Al3PAs2 (Imm2)

This crystal was derived from In3PAs2 (Imm2; itself made from InAs by substitution) by replacing In by Al.

How was it computed?
Structure relaxed by PBEsol in the program VASP. Also run on that structure: the hybrid HSE06 (VASP). Relaxed separately: the machine-learned potential PET-MAD-S 1.6.

Computing times, on virtual CPUs of a shared server
Method | k-points | One run
PBEsol (VASP) | 6×6×6 | not given
r2SCAN (GPAW) | 6×6×6 | 4.2 min on 2 CPUs
HSE06 (VASP) | 3×3×3 | not given
PET-MAD-S 1.6 | n/a | under 1 s on 1 CPU
One run is the wall time to compute the 6-atom cell from scratch, at fixed geometry with those k-points, plus any analysis of its bands, orbitals and charges, which differs between methods.

The formation energy's elemental references include orthorhombic P. The hardness isn't simulated, but is estimated as 0.151 times the shear modulus, by Teter's empirical rule. In tests on known covalent crystals, that was typically within 20% of the measured hardness, and at times 50% off. It leaves out the hardening of real samples by alloying, dopants and other defects. A review of the runs doubts the band gap from HSE06 (VASP), as the step to a band edge, which was taken from another method's bands, may not hold here.

Where are the atoms?
The crystal is orthorhombic (Imm2). Its primitive cell in POSCAR format:
Al3PAs2
1.0
-3.9696 0 0
0 0 -5.6055
1.9848 -5.9499 -2.8027
P As Al
1 2 3
Direct
0 0.9987 0
0.3341 0.6665 0.6681
0.6659 0.3346 0.3319
0.5 0.7611 0
0.8377 0.4068 0.6754
0.1623 0.0822 0.3246

What does the calculation predict?
Property | PBEsol | HSE06 | PET-MAD-S 1.6
Band gap (eV) | 1.31 | 2.14 | n/a
Formation energy (eV/atom) | −0.478 | n/a | −0.653
Volume per atom (Å³) | 22.07 | n/a | 22.10
Mean static permittivity | 11.2 | n/a | n/a
Bulk modulus (GPa) | 77 | n/a | 71
Vickers hardness estimate (GPa) | 6.3 | n/a | 6.4

In PBEsol the gap is indirect; the valence edge is mainly As p.

What is known of its stability?
At 0 K, PBEsol finds no imaginary vibration at the zone centre.